Relaxed structures: Be5Au

In Be5Au, every Au atom was replaced by Pd or Pt. Each began in the structure of Be5Au, and the atoms and the lattice relaxed within its symmetry.

Be5Pd (F-43m), relaxed in PBE (Quantum ESPRESSO):
{"group": "F-43m", "cell": {"a": 5.984}, "sites": [["Be", "4c", 0.25, 0.25, 0.25], ["Be", "16e", 0.1248, 0.1248, 0.6248], ["Pd", "4a", 0, 0, 0]]}

Be5Pt (F-43m), relaxed in PBE (Quantum ESPRESSO):
{"group": "F-43m", "cell": {"a": 5.971}, "sites": [["Be", "4c", 0.25, 0.25, 0.25], ["Be", "16e", 0.1245, 0.1245, 0.6245], ["Pt", "4a", 0, 0, 0]]}
